Relaxed structures: In8P4As3Sb

In In8P4As3Sb, every In atom was replaced by Al or Ga. Each began in the structure of In8P4As3Sb, and the atoms and the lattice relaxed within its symmetry.

In8P4As3Sb (P3m1), relaxed in AM05 (VASP):
{"group": "P3m1", "cell": {"a": 4.267, "c": 28.098}, "sites": [["As", "1b", "1/3", "2/3", 0.5913], ["As", "1c", "2/3", "1/3", 0.2187], ["As", "1c", "2/3", "1/3", 0.4649], ["In", "1b", "1/3", "2/3", 0.0051], ["In", "1b", "1/3", "2/3", 0.2511], ["In", "1b", "1/3", "2/3", 0.497], ["In", "1b", "1/3", "2/3", 0.7431], ["In", "1c", "2/3", "1/3", 0.1246], ["In", "1c", "2/3", "1/3", 0.3705], ["In", "1c", "2/3", "1/3", 0.6236], ["In", "1c", "2/3", "1/3", 0.8862], ["P", "1b", "1/3", "2/3", 0.0962], ["P", "1b", "1/3", "2/3", 0.3423], ["P", "1c", "2/3", "1/3", 0.715], ["P", "1c", "2/3", "1/3", 0.9765], ["Sb", "1b", "1/3", "2/3", 0.8438]]}

In8P4As3Sb (P3m1), relaxed in r2SCAN+rVV10 (our DFT code):
{"group": "P3m1", "cell": {"a": 4.257, "c": 28.088}, "sites": [["As", "1b", "1/3", "2/3", 0.5911], ["As", "1c", "2/3", "1/3", 0.2188], ["As", "1c", "2/3", "1/3", 0.465], ["In", "1b", "1/3", "2/3", 0.0051], ["In", "1b", "1/3", "2/3", 0.2513], ["In", "1b", "1/3", "2/3", 0.4971], ["In", "1b", "1/3", "2/3", 0.743], ["In", "1c", "2/3", "1/3", 0.125], ["In", "1c", "2/3", "1/3", 0.3709], ["In", "1c", "2/3", "1/3", 0.6234], ["In", "1c", "2/3", "1/3", 0.886], ["P", "1b", "1/3", "2/3", 0.0963], ["P", "1b", "1/3", "2/3", 0.3424], ["P", "1c", "2/3", "1/3", 0.7147], ["P", "1c", "2/3", "1/3", 0.9764], ["Sb", "1b", "1/3", "2/3", 0.8435]]}

In8P4As3Sb (P3m1), relaxed in r2SCAN-L (VASP):
{"group": "P3m1", "cell": {"a": 4.284, "c": 28.258}, "sites": [["As", "1b", "1/3", "2/3", 0.5913], ["As", "1c", "2/3", "1/3", 0.2188], ["As", "1c", "2/3", "1/3", 0.465], ["In", "1b", "1/3", "2/3", 0.005], ["In", "1b", "1/3", "2/3", 0.2514], ["In", "1b", "1/3", "2/3", 0.4973], ["In", "1b", "1/3", "2/3", 0.7429], ["In", "1c", "2/3", "1/3", 0.1247], ["In", "1c", "2/3", "1/3", 0.3709], ["In", "1c", "2/3", "1/3", 0.6236], ["In", "1c", "2/3", "1/3", 0.886], ["P", "1b", "1/3", "2/3", 0.0961], ["P", "1b", "1/3", "2/3", 0.3424], ["P", "1c", "2/3", "1/3", 0.7148], ["P", "1c", "2/3", "1/3", 0.9763], ["Sb", "1b", "1/3", "2/3", 0.8435]]}

In8P4As3Sb (P3m1), relaxed in HISS+SOC (our DFT code):
{"group": "P3m1", "cell": {"a": 4.242, "c": 27.913}, "sites": [["As", "1b", "1/3", "2/3", 0.5915], ["As", "1c", "2/3", "1/3", 0.2187], ["As", "1c", "2/3", "1/3", 0.4652], ["In", "1b", "1/3", "2/3", 0.0044], ["In", "1b", "1/3", "2/3", 0.251], ["In", "1b", "1/3", "2/3", 0.4974], ["In", "1b", "1/3", "2/3", 0.744], ["In", "1c", "2/3", "1/3", 0.1244], ["In", "1c", "2/3", "1/3", 0.3709], ["In", "1c", "2/3", "1/3", 0.6239], ["In", "1c", "2/3", "1/3", 0.885], ["P", "1b", "1/3", "2/3", 0.096], ["P", "1b", "1/3", "2/3", 0.3424], ["P", "1c", "2/3", "1/3", 0.7152], ["P", "1c", "2/3", "1/3", 0.9759], ["Sb", "1b", "1/3", "2/3", 0.8441]]}

In8P4As3Sb (P3m1), relaxed in LDA (CP2K):
{"group": "P3m1", "cell": {"a": 4.228, "c": 27.864}, "sites": [["As", "1b", "1/3", "2/3", 0.5913], ["As", "1c", "2/3", "1/3", 0.2186], ["As", "1c", "2/3", "1/3", 0.4649], ["In", "1b", "1/3", "2/3", 0.0051], ["In", "1b", "1/3", "2/3", 0.2511], ["In", "1b", "1/3", "2/3", 0.4971], ["In", "1b", "1/3", "2/3", 0.7433], ["In", "1c", "2/3", "1/3", 0.1246], ["In", "1c", "2/3", "1/3", 0.3706], ["In", "1c", "2/3", "1/3", 0.6236], ["In", "1c", "2/3", "1/3", 0.8861], ["P", "1b", "1/3", "2/3", 0.0962], ["P", "1b", "1/3", "2/3", 0.3423], ["P", "1c", "2/3", "1/3", 0.715], ["P", "1c", "2/3", "1/3", 0.9765], ["Sb", "1b", "1/3", "2/3", 0.8437]]}

Al8P4As3Sb (P3m1), relaxed in AM05 (VASP):
{"group": "P3m1", "cell": {"a": 3.978, "c": 26.175}, "sites": [["Al", "1b", "1/3", "2/3", 0.0054], ["Al", "1b", "1/3", "2/3", 0.2513], ["Al", "1b", "1/3", "2/3", 0.4969], ["Al", "1b", "1/3", "2/3", 0.7422], ["Al", "1c", "2/3", "1/3", 0.1246], ["Al", "1c", "2/3", "1/3", 0.3703], ["Al", "1c", "2/3", "1/3", 0.6235], ["Al", "1c", "2/3", "1/3", 0.8868], ["As", "1b", "1/3", "2/3", 0.5911], ["As", "1c", "2/3", "1/3", 0.2189], ["As", "1c", "2/3", "1/3", 0.4647], ["P", "1b", "1/3", "2/3", 0.0965], ["P", "1b", "1/3", "2/3", 0.3423], ["P", "1c", "2/3", "1/3", 0.7145], ["P", "1c", "2/3", "1/3", 0.9774], ["Sb", "1b", "1/3", "2/3", 0.8436]]}

Al8P4As3Sb (P3m1), relaxed in r2SCAN+rVV10 (our DFT code):
{"group": "P3m1", "cell": {"a": 3.967, "c": 26.156}, "sites": [["Al", "1b", "1/3", "2/3", 0.0055], ["Al", "1b", "1/3", "2/3", 0.2514], ["Al", "1b", "1/3", "2/3", 0.497], ["Al", "1b", "1/3", "2/3", 0.7423], ["Al", "1c", "2/3", "1/3", 0.125], ["Al", "1c", "2/3", "1/3", 0.3707], ["Al", "1c", "2/3", "1/3", 0.6233], ["Al", "1c", "2/3", "1/3", 0.8864], ["As", "1b", "1/3", "2/3", 0.5909], ["As", "1c", "2/3", "1/3", 0.219], ["As", "1c", "2/3", "1/3", 0.4648], ["P", "1b", "1/3", "2/3", 0.0965], ["P", "1b", "1/3", "2/3", 0.3424], ["P", "1c", "2/3", "1/3", 0.7142], ["P", "1c", "2/3", "1/3", 0.977], ["Sb", "1b", "1/3", "2/3", 0.8435]]}

Al8P4As3Sb (P3m1), relaxed in r2SCAN-L (VASP):
{"group": "P3m1", "cell": {"a": 3.964, "c": 26.151}, "sites": [["Al", "1b", "1/3", "2/3", 0.0056], ["Al", "1b", "1/3", "2/3", 0.2515], ["Al", "1b", "1/3", "2/3", 0.4969], ["Al", "1b", "1/3", "2/3", 0.7422], ["Al", "1c", "2/3", "1/3", 0.1247], ["Al", "1c", "2/3", "1/3", 0.3706], ["Al", "1c", "2/3", "1/3", 0.6235], ["Al", "1c", "2/3", "1/3", 0.8867], ["As", "1b", "1/3", "2/3", 0.591], ["As", "1c", "2/3", "1/3", 0.2189], ["As", "1c", "2/3", "1/3", 0.4647], ["P", "1b", "1/3", "2/3", 0.0965], ["P", "1b", "1/3", "2/3", 0.3423], ["P", "1c", "2/3", "1/3", 0.7143], ["P", "1c", "2/3", "1/3", 0.9772], ["Sb", "1b", "1/3", "2/3", 0.8436]]}

Al8P4As3Sb (P3m1), relaxed in HSE06 (our DFT code):
{"group": "P3m1", "cell": {"a": 3.976, "c": 26.185}, "sites": [["Al", "1b", "1/3", "2/3", 0.0053], ["Al", "1b", "1/3", "2/3", 0.2513], ["Al", "1b", "1/3", "2/3", 0.497], ["Al", "1b", "1/3", "2/3", 0.7424], ["Al", "1c", "2/3", "1/3", 0.1247], ["Al", "1c", "2/3", "1/3", 0.3705], ["Al", "1c", "2/3", "1/3", 0.6234], ["Al", "1c", "2/3", "1/3", 0.8864], ["As", "1b", "1/3", "2/3", 0.5911], ["As", "1c", "2/3", "1/3", 0.219], ["As", "1c", "2/3", "1/3", 0.4648], ["P", "1b", "1/3", "2/3", 0.0964], ["P", "1b", "1/3", "2/3", 0.3423], ["P", "1c", "2/3", "1/3", 0.7145], ["P", "1c", "2/3", "1/3", 0.977], ["Sb", "1b", "1/3", "2/3", 0.8437]]}

Al8P4As3Sb (P3m1), relaxed in HISS+SOC (our DFT code):
{"group": "P3m1", "cell": {"a": 3.96, "c": 26.105}, "sites": [["Al", "1b", "1/3", "2/3", 0.0054], ["Al", "1b", "1/3", "2/3", 0.2513], ["Al", "1b", "1/3", "2/3", 0.497], ["Al", "1b", "1/3", "2/3", 0.7425], ["Al", "1c", "2/3", "1/3", 0.1248], ["Al", "1c", "2/3", "1/3", 0.3707], ["Al", "1c", "2/3", "1/3", 0.6234], ["Al", "1c", "2/3", "1/3", 0.8863], ["As", "1b", "1/3", "2/3", 0.5911], ["As", "1c", "2/3", "1/3", 0.219], ["As", "1c", "2/3", "1/3", 0.4649], ["P", "1b", "1/3", "2/3", 0.0964], ["P", "1b", "1/3", "2/3", 0.3423], ["P", "1c", "2/3", "1/3", 0.7144], ["P", "1c", "2/3", "1/3", 0.9769], ["Sb", "1b", "1/3", "2/3", 0.8437]]}

Ga8P4As3Sb (P3m1), relaxed in AM05 (VASP):
{"group": "P3m1", "cell": {"a": 3.957, "c": 26.097}, "sites": [["As", "1b", "1/3", "2/3", 0.5913], ["As", "1c", "2/3", "1/3", 0.2187], ["As", "1c", "2/3", "1/3", 0.4648], ["Ga", "1b", "1/3", "2/3", 0.0054], ["Ga", "1b", "1/3", "2/3", 0.2511], ["Ga", "1b", "1/3", "2/3", 0.497], ["Ga", "1b", "1/3", "2/3", 0.7425], ["Ga", "1c", "2/3", "1/3", 0.1244], ["Ga", "1c", "2/3", "1/3", 0.3703], ["Ga", "1c", "2/3", "1/3", 0.6238], ["Ga", "1c", "2/3", "1/3", 0.887], ["P", "1b", "1/3", "2/3", 0.0962], ["P", "1b", "1/3", "2/3", 0.3419], ["P", "1c", "2/3", "1/3", 0.7147], ["P", "1c", "2/3", "1/3", 0.9767], ["Sb", "1b", "1/3", "2/3", 0.8441]]}

Ga8P4As3Sb (P3m1), relaxed in r2SCAN+rVV10 (our DFT code):
{"group": "P3m1", "cell": {"a": 3.943, "c": 26.074}, "sites": [["As", "1b", "1/3", "2/3", 0.5913], ["As", "1c", "2/3", "1/3", 0.2188], ["As", "1c", "2/3", "1/3", 0.465], ["Ga", "1b", "1/3", "2/3", 0.0048], ["Ga", "1b", "1/3", "2/3", 0.2513], ["Ga", "1b", "1/3", "2/3", 0.4974], ["Ga", "1b", "1/3", "2/3", 0.7434], ["Ga", "1c", "2/3", "1/3", 0.1247], ["Ga", "1c", "2/3", "1/3", 0.3709], ["Ga", "1c", "2/3", "1/3", 0.6238], ["Ga", "1c", "2/3", "1/3", 0.8859], ["P", "1b", "1/3", "2/3", 0.0958], ["P", "1b", "1/3", "2/3", 0.3421], ["P", "1c", "2/3", "1/3", 0.7146], ["P", "1c", "2/3", "1/3", 0.9759], ["Sb", "1b", "1/3", "2/3", 0.8442]]}

Ga8P4As3Sb (P3m1), relaxed in r2SCAN-L (VASP):
{"group": "P3m1", "cell": {"a": 3.957, "c": 26.163}, "sites": [["As", "1b", "1/3", "2/3", 0.5914], ["As", "1c", "2/3", "1/3", 0.2186], ["As", "1c", "2/3", "1/3", 0.465], ["Ga", "1b", "1/3", "2/3", 0.0046], ["Ga", "1b", "1/3", "2/3", 0.2511], ["Ga", "1b", "1/3", "2/3", 0.4973], ["Ga", "1b", "1/3", "2/3", 0.7434], ["Ga", "1c", "2/3", "1/3", 0.1246], ["Ga", "1c", "2/3", "1/3", 0.3709], ["Ga", "1c", "2/3", "1/3", 0.6243], ["Ga", "1c", "2/3", "1/3", 0.8862], ["P", "1b", "1/3", "2/3", 0.0956], ["P", "1b", "1/3", "2/3", 0.3419], ["P", "1c", "2/3", "1/3", 0.7149], ["P", "1c", "2/3", "1/3", 0.976], ["Sb", "1b", "1/3", "2/3", 0.8443]]}

Ga8P4As3Sb (P3m1), relaxed in HSE06 (our DFT code):
{"group": "P3m1", "cell": {"a": 3.968, "c": 26.202}, "sites": [["As", "1b", "1/3", "2/3", 0.5914], ["As", "1c", "2/3", "1/3", 0.2188], ["As", "1c", "2/3", "1/3", 0.4651], ["Ga", "1b", "1/3", "2/3", 0.0047], ["Ga", "1b", "1/3", "2/3", 0.2512], ["Ga", "1b", "1/3", "2/3", 0.4974], ["Ga", "1b", "1/3", "2/3", 0.7434], ["Ga", "1c", "2/3", "1/3", 0.1245], ["Ga", "1c", "2/3", "1/3", 0.3708], ["Ga", "1c", "2/3", "1/3", 0.6239], ["Ga", "1c", "2/3", "1/3", 0.8858], ["P", "1b", "1/3", "2/3", 0.0958], ["P", "1b", "1/3", "2/3", 0.3421], ["P", "1c", "2/3", "1/3", 0.7148], ["P", "1c", "2/3", "1/3", 0.9759], ["Sb", "1b", "1/3", "2/3", 0.8444]]}

Ga8P4As3Sb (P3m1), relaxed in HISS+SOC (our DFT code):
{"group": "P3m1", "cell": {"a": 3.938, "c": 26.034}, "sites": [["As", "1b", "1/3", "2/3", 0.5914], ["As", "1c", "2/3", "1/3", 0.2188], ["As", "1c", "2/3", "1/3", 0.4651], ["Ga", "1b", "1/3", "2/3", 0.0048], ["Ga", "1b", "1/3", "2/3", 0.2513], ["Ga", "1b", "1/3", "2/3", 0.4974], ["Ga", "1b", "1/3", "2/3", 0.7434], ["Ga", "1c", "2/3", "1/3", 0.1246], ["Ga", "1c", "2/3", "1/3", 0.3709], ["Ga", "1c", "2/3", "1/3", 0.6238], ["Ga", "1c", "2/3", "1/3", 0.8858], ["P", "1b", "1/3", "2/3", 0.0958], ["P", "1b", "1/3", "2/3", 0.3421], ["P", "1c", "2/3", "1/3", 0.7147], ["P", "1c", "2/3", "1/3", 0.9759], ["Sb", "1b", "1/3", "2/3", 0.8443]]}

Ga8P4As3Sb (P3m1), relaxed in LDA (CP2K):
{"group": "P3m1", "cell": {"a": 3.924, "c": 25.909}, "sites": [["As", "1b", "1/3", "2/3", 0.5914], ["As", "1c", "2/3", "1/3", 0.2186], ["As", "1c", "2/3", "1/3", 0.4649], ["Ga", "1b", "1/3", "2/3", 0.0052], ["Ga", "1b", "1/3", "2/3", 0.2511], ["Ga", "1b", "1/3", "2/3", 0.4972], ["Ga", "1b", "1/3", "2/3", 0.7428], ["Ga", "1c", "2/3", "1/3", 0.1244], ["Ga", "1c", "2/3", "1/3", 0.3705], ["Ga", "1c", "2/3", "1/3", 0.6238], ["Ga", "1c", "2/3", "1/3", 0.8867], ["P", "1b", "1/3", "2/3", 0.096], ["P", "1b", "1/3", "2/3", 0.342], ["P", "1c", "2/3", "1/3", 0.7148], ["P", "1c", "2/3", "1/3", 0.9764], ["Sb", "1b", "1/3", "2/3", 0.8441]]}

Ga8P4As3Sb (P3m1), held on the lattice of In8P4As3Sb, relaxed in AM05 (VASP):
{"group": "P3m1", "cell": {"a": 4.267, "c": 28.098}, "sites": [["As", "1b", "1/3", "2/3", 0.5914], ["As", "1c", "2/3", "1/3", 0.219], ["As", "1c", "2/3", "1/3", 0.4647], ["Ga", "1b", "1/3", "2/3", 0.006], ["Ga", "1b", "1/3", "2/3", 0.2507], ["Ga", "1b", "1/3", "2/3", 0.4962], ["Ga", "1b", "1/3", "2/3", 0.7424], ["Ga", "1c", "2/3", "1/3", 0.1246], ["Ga", "1c", "2/3", "1/3", 0.3697], ["Ga", "1c", "2/3", "1/3", 0.623], ["Ga", "1c", "2/3", "1/3", 0.8877], ["P", "1b", "1/3", "2/3", 0.0957], ["P", "1b", "1/3", "2/3", 0.341], ["P", "1c", "2/3", "1/3", 0.714], ["P", "1c", "2/3", "1/3", 0.9766], ["Sb", "1b", "1/3", "2/3", 0.8473]]}

Ga8P4As3Sb (P3m1), held on the lattice of In8P4As3Sb, relaxed in r2SCAN+rVV10 (our DFT code):
{"group": "P3m1", "cell": {"a": 4.257, "c": 28.089}, "sites": [["As", "1b", "1/3", "2/3", 0.5912], ["As", "1c", "2/3", "1/3", 0.219], ["As", "1c", "2/3", "1/3", 0.4648], ["Ga", "1b", "1/3", "2/3", 0.0061], ["Ga", "1b", "1/3", "2/3", 0.2508], ["Ga", "1b", "1/3", "2/3", 0.4962], ["Ga", "1b", "1/3", "2/3", 0.7425], ["Ga", "1c", "2/3", "1/3", 0.1249], ["Ga", "1c", "2/3", "1/3", 0.3699], ["Ga", "1c", "2/3", "1/3", 0.6228], ["Ga", "1c", "2/3", "1/3", 0.8874], ["P", "1b", "1/3", "2/3", 0.0959], ["P", "1b", "1/3", "2/3", 0.3411], ["P", "1c", "2/3", "1/3", 0.7139], ["P", "1c", "2/3", "1/3", 0.9765], ["Sb", "1b", "1/3", "2/3", 0.8471]]}

Ga8P4As3Sb (P3m1), held on the lattice of In8P4As3Sb, relaxed in HISS+SOC (our DFT code):
{"group": "P3m1", "cell": {"a": 4.241, "c": 27.913}, "sites": [["As", "1b", "1/3", "2/3", 0.5915], ["As", "1c", "2/3", "1/3", 0.219], ["As", "1c", "2/3", "1/3", 0.465], ["Ga", "1b", "1/3", "2/3", 0.0056], ["Ga", "1b", "1/3", "2/3", 0.2508], ["Ga", "1b", "1/3", "2/3", 0.4965], ["Ga", "1b", "1/3", "2/3", 0.7428], ["Ga", "1c", "2/3", "1/3", 0.1247], ["Ga", "1c", "2/3", "1/3", 0.3702], ["Ga", "1c", "2/3", "1/3", 0.6232], ["Ga", "1c", "2/3", "1/3", 0.8865], ["P", "1b", "1/3", "2/3", 0.0957], ["P", "1b", "1/3", "2/3", 0.3412], ["P", "1c", "2/3", "1/3", 0.7142], ["P", "1c", "2/3", "1/3", 0.9761], ["Sb", "1b", "1/3", "2/3", 0.8469]]}
